Relaxed structures: ZrP2O7

Films of ZrP2O7 with (001) faces were cut to different thicknesses. Each has the bulk's composition, and bare surfaces. The in-plane lattice was held at the bulk's, and all atoms relaxed.

ZrP2O7 (Pnnm), relaxed in r2SCAN:
{"group": "Pnnm", "cell": {"a": 6.796, "b": 8.483, "c": 5.443}, "sites": [["O", "2c", 0, 0.5, 0], ["O", "4g", 0.1189, 0.2242, 0], ["O", "8h", 0.1979, 0.933, 0.2692], ["P", "4g", 0.1889, 0.3932, 0], ["Zr", "2a", 0, 0, 0]]}

The (001) surface of ZrP2O7 (Pnnm), 5.4 Å film, relaxed in r2SCAN:
20
Lattice="6.7904 0 0 0 8.4837 0 0 0 18.2469" pbc="T T F"
O 5.186 0.972 6.042
O 1.605 7.512 6.042
P 4.541 1.064 7.333
P 2.25 7.42 7.333
O 3.395 0 7.629
O 3.941 2.471 7.702
O 2.849 6.013 7.702
Zr 3.395 4.242 8.48
O 5.45 0.715 8.587
O 1.34 7.768 8.587
O 2.055 3.526 9.66
O 4.735 4.957 9.66
Zr 0 0 9.767
O 0.546 1.771 10.545
O 6.245 6.713 10.545
O 0 4.242 10.617
P 1.145 3.178 10.914
P 5.645 5.306 10.914
O 1.79 3.27 12.205
O 5 5.214 12.205

The (001) surface of ZrP2O7 (Pnnm), 5.4 Å film, relaxed in PBEsol:
20
Lattice="6.8038 0 0 0 8.4872 0 0 0 18.2469" pbc="T T F"
O 5.191 1.016 6.012
O 1.612 7.472 6.012
P 4.547 1.078 7.315
P 2.257 7.41 7.315
O 3.402 0 7.603
O 3.941 2.483 7.718
O 2.863 6.005 7.718
Zr 3.402 4.244 8.502
O 5.465 0.706 8.567
O 1.339 7.782 8.567
Zr 0 0 9.745
O 2.063 3.538 9.68
O 4.741 4.949 9.68
O 0.539 1.761 10.529
O 6.264 6.726 10.529
O 0 4.244 10.644
P 1.145 3.166 10.932
P 5.658 5.321 10.932
O 1.789 3.228 12.235
O 5.014 5.259 12.235

The (001) surface of ZrP2O7 (Pnnm), 5.4 Å film, relaxed in r2SCAN+rVV10:
20
Lattice="6.7878 0 0 0 8.4722 0 0 0 18.2469" pbc="T T F"
O 5.196 0.952 6.053
O 1.592 7.521 6.053
P 4.544 1.057 7.34
P 2.244 7.415 7.34
O 3.394 0 7.642
O 3.945 2.467 7.695
O 2.843 6.005 7.695
Zr 3.394 4.236 8.469
O 5.447 0.718 8.601
O 1.341 7.755 8.601
O 2.053 3.519 9.646
O 4.735 4.954 9.646
Zr 0 0 9.777
O 0.551 1.769 10.552
O 0 4.236 10.605
O 6.237 6.704 10.552
P 1.15 3.179 10.907
P 5.638 5.293 10.907
O 1.802 3.284 12.194
O 4.986 5.188 12.194

The (001) surface of ZrP2O7 (Pnnm), 8.2 Å film, relaxed in r2SCAN:
30
Lattice="6.7904 0 0 0 8.4837 0 0 0 20.9683" pbc="T T F"
O 5.091 0.388 6.53
O 1.7 8.095 6.53
O 4.025 2.371 7.735
O 2.766 6.112 7.735
P 4.612 0.862 7.819
P 2.178 7.622 7.819
Zr 3.395 4.242 7.949
O 3.395 0 8.437
O 5.573 0.854 9.03
O 1.217 7.629 9.03
O 2.004 3.771 9.232
O 4.787 4.713 9.232
Zr 0 0 10.484
O 0.975 1.882 10.484
P 1.262 3.329 10.484
O 0 4.242 10.484
P 5.528 5.155 10.484
O 5.815 6.602 10.484
O 2.004 3.771 11.736
O 4.787 4.713 11.736
O 5.573 0.854 11.938
O 1.217 7.629 11.938
O 3.395 0 12.531
Zr 3.395 4.242 13.019
P 4.612 0.862 13.15
P 2.178 7.622 13.15
O 4.025 2.371 13.233
O 2.766 6.112 13.233
O 5.091 0.388 14.438
O 1.7 8.095 14.438

The (001) surface of ZrP2O7 (Pnnm), 8.2 Å film, relaxed in PBEsol:
30
Lattice="6.8038 0 0 0 8.4872 0 0 0 20.9683" pbc="T T F"
O 5.116 0.412 6.505
O 1.688 8.075 6.505
O 4.041 2.385 7.741
O 2.763 6.103 7.741
P 4.629 0.864 7.807
P 2.174 7.623 7.807
Zr 3.402 4.244 7.953
O 3.402 0 8.421
O 5.586 0.837 9.033
O 1.218 7.651 9.033
O 2.012 3.767 9.227
O 4.792 4.721 9.227
Zr 0 0 10.484
O 0.969 1.873 10.484
P 1.266 3.324 10.484
O 0 4.244 10.484
P 5.538 5.163 10.484
O 5.835 6.614 10.484
O 2.012 3.767 11.741
O 4.792 4.721 11.741
O 5.586 0.837 11.935
O 1.218 7.651 11.935
O 3.402 0 12.548
Zr 3.402 4.244 13.015
P 4.629 0.864 13.161
O 4.041 2.385 13.227
O 2.763 6.103 13.227
P 2.174 7.623 13.161
O 5.116 0.412 14.463
O 1.688 8.075 14.463

The (001) surface of ZrP2O7 (Pnnm), 8.2 Å film, relaxed in r2SCAN+rVV10:
30
Lattice="6.7878 0 0 0 8.4722 0 0 0 20.9683" pbc="T T F"
O 5.075 0.363 6.549
O 1.713 8.11 6.549
O 4.018 2.364 7.737
O 2.769 6.108 7.737
P 4.606 0.856 7.833
P 2.182 7.616 7.833
Zr 3.394 4.236 7.948
O 3.394 0 8.472
O 5.576 0.865 9.037
O 1.212 7.607 9.037
O 2.003 3.771 9.232
O 4.785 4.701 9.232
Zr 0 0 10.484
O 0.986 1.876 10.484
P 1.264 3.325 10.484
O 0 4.236 10.484
P 5.524 5.147 10.484
O 5.802 6.596 10.484
O 2.003 3.771 11.736
O 4.785 4.701 11.736
O 5.576 0.865 11.931
O 1.212 7.607 11.931
O 3.394 0 12.496
Zr 3.394 4.236 13.02
P 4.606 0.856 13.135
P 2.182 7.616 13.135
O 4.018 2.364 13.231
O 2.769 6.108 13.231
O 5.075 0.363 14.419
O 1.713 8.11 14.419

The (001) surface of ZrP2O7 (Pnnm), 8.2 Å film, relaxed in HSE06:
30
Lattice="6.7807 0 0 0 8.4702 0 0 0 20.9683" pbc="T T F"
O 5.109 0.432 6.522
O 1.672 8.039 6.522
O 4.024 2.379 7.746
O 2.757 6.091 7.746
P 4.612 0.871 7.811
P 2.169 7.599 7.811
Zr 3.39 4.235 7.965
O 3.39 0 8.389
O 5.556 0.837 9.032
O 1.225 7.634 9.032
O 2.001 3.754 9.235
O 4.78 4.716 9.235
Zr 0 0 10.484
O 0.955 1.88 10.484
P 1.256 3.32 10.484
O 0 4.235 10.484
P 5.525 5.15 10.484
O 5.826 6.591 10.484
O 2.001 3.754 11.733
O 4.78 4.716 11.733
O 5.556 0.837 11.936
O 1.225 7.634 11.936
O 3.39 0 12.579
Zr 3.39 4.235 13.003
P 4.612 0.871 13.157
O 4.024 2.379 13.222
O 2.757 6.091 13.222
P 2.169 7.599 13.157
O 5.109 0.432 14.447
O 1.672 8.039 14.447

The (001) surface of ZrP2O7 (Pnnm), 10.9 Å film, relaxed in r2SCAN:
40
Lattice="6.7904 0 0 0 8.4837 0 0 0 23.6897" pbc="T T F"
O 5.034 0.612 6.308
O 1.757 7.871 6.308
P 4.55 0.944 7.633
P 2.24 7.539 7.633
O 3.908 2.404 7.749
O 2.883 6.08 7.749
O 3.395 0 8.227
Zr 3.395 4.242 8.263
O 5.557 0.839 8.821
O 1.233 7.645 8.821
O 1.9 3.952 9.486
O 4.89 4.531 9.486
Zr 0 0 10.161
O 0.877 1.915 10.454
O 5.913 6.568 10.454
P 1.263 3.335 10.756
P 5.527 5.149 10.756
O 0 4.242 11.04
O 5.54 0.727 11.743
O 1.251 7.757 11.743
O 2.145 3.515 11.946
O 4.646 4.969 11.946
O 3.395 0 12.65
P 4.658 0.907 12.934
P 2.132 7.577 12.934
O 4.272 2.327 13.236
O 2.518 6.157 13.236
Zr 3.395 4.242 13.529
O 5.296 0.29 14.204
O 1.495 8.194 14.204
O 2.162 3.403 14.868
O 4.628 5.08 14.868
Zr 0 0 15.427
O 0 4.242 15.463
O 0.513 1.838 15.941
O 6.278 6.646 15.941
P 1.155 3.297 16.057
P 5.636 5.186 16.057
O 1.638 3.629 17.382
O 5.152 4.854 17.382

The (001) surface of ZrP2O7 (Pnnm), 10.9 Å film, relaxed in PBEsol:
40
Lattice="6.8038 0 0 0 8.4872 0 0 0 23.6897" pbc="T T F"
O 5.061 0.638 6.279
O 1.743 7.849 6.279
P 4.568 0.949 7.614
P 2.236 7.539 7.614
O 3.928 2.417 7.751
O 2.876 6.07 7.751
O 3.402 0 8.2
Zr 3.402 4.244 8.268
O 5.571 0.819 8.816
O 1.233 7.668 8.816
O 1.916 3.938 9.484
O 4.888 4.549 9.484
Zr 0 0 10.156
O 0.873 1.903 10.46
O 5.931 6.584 10.46
P 1.267 3.328 10.762
P 5.536 5.159 10.762
O 0 4.244 11.036
O 5.55 0.728 11.729
O 1.254 7.76 11.729
O 2.148 3.516 11.961
O 4.656 4.971 11.961
O 3.402 0 12.654
P 4.669 0.916 12.928
P 2.135 7.572 12.928
O 4.275 2.341 13.23
O 2.529 6.147 13.23
Zr 3.402 4.244 13.533
O 5.318 0.306 14.205
O 1.486 8.181 14.205
O 2.169 3.425 14.873
O 4.635 5.062 14.873
Zr 0 0 15.422
O 0 4.244 15.49
O 0.526 1.827 15.938
O 6.278 6.66 15.938
P 1.166 3.295 16.076
P 5.638 5.192 16.076
O 1.659 3.606 17.411
O 5.145 4.881 17.411

The (001) surface of ZrP2O7 (Pnnm), 10.9 Å film, relaxed in r2SCAN+rVV10:
40
Lattice="6.7878 0 0 0 8.4722 0 0 0 23.6897" pbc="T T F"
O 5.012 0.589 6.329
O 1.776 7.884 6.329
P 4.541 0.94 7.654
P 2.247 7.533 7.654
O 3.895 2.398 7.759
O 2.893 6.075 7.759
O 3.394 0 8.273
Zr 3.394 4.236 8.275
O 5.56 0.853 8.833
O 1.228 7.619 8.833
O 1.89 3.964 9.493
O 4.897 4.508 9.493
Zr 0 0 10.166
O 0.882 1.913 10.452
O 5.906 6.559 10.452
P 1.262 3.332 10.761
P 5.526 5.14 10.761
O 0 4.236 11.065
O 5.545 0.732 11.743
O 1.243 7.74 11.743
O 2.151 3.504 11.947
O 4.637 4.968 11.947
O 3.394 0 12.625
P 4.656 0.904 12.929
P 2.132 7.568 12.929
O 4.276 2.323 13.238
O 2.512 6.149 13.238
Zr 3.394 4.236 13.524
O 5.284 0.272 14.196
O 1.504 8.2 14.196
O 2.166 3.383 14.857
O 4.622 5.089 14.857
Zr 0 0 15.414
O 0 4.236 15.417
O 0.501 1.839 15.931
O 6.287 6.634 15.931
P 1.147 3.297 16.036
P 5.641 5.176 16.036
O 1.618 3.648 17.361
O 5.17 4.825 17.361

The (001) surface of ZrP2O7 (Pnnm), 10.9 Å film, relaxed in HSE06:
40
Lattice="6.7807 0 0 0 8.4702 0 0 0 23.6897" pbc="T T F"
O 5.062 0.655 6.305
O 1.719 7.815 6.305
P 4.554 0.953 7.625
P 2.227 7.517 7.625
O 3.916 2.409 7.759
O 2.865 6.061 7.759
O 3.39 0 8.17
Zr 3.39 4.235 8.269
O 5.54 0.817 8.826
O 1.241 7.653 8.826
O 1.91 3.915 9.485
O 4.87 4.555 9.485
Zr 0 0 10.161
O 0.866 1.907 10.471
O 5.915 6.563 10.471
P 1.26 3.325 10.756
P 5.521 5.145 10.756
O 0 4.235 11.009
O 5.521 0.716 11.741
O 1.259 7.754 11.741
O 2.131 3.519 11.949
O 4.65 4.951 11.949
O 3.39 0 12.68
P 4.65 0.91 12.933
P 2.13 7.56 12.933
O 4.256 2.328 13.219
O 2.525 6.142 13.219
Zr 3.39 4.235 13.528
O 5.301 0.32 14.204
O 1.48 8.151 14.204
O 2.149 3.418 14.863
O 4.631 5.052 14.863
Zr 0 0 15.421
O 0 4.235 15.519
O 0.526 1.826 15.931
O 6.255 6.644 15.931
P 1.163 3.282 16.064
P 5.617 5.188 16.064
O 1.671 3.58 17.385
O 5.11 4.89 17.385
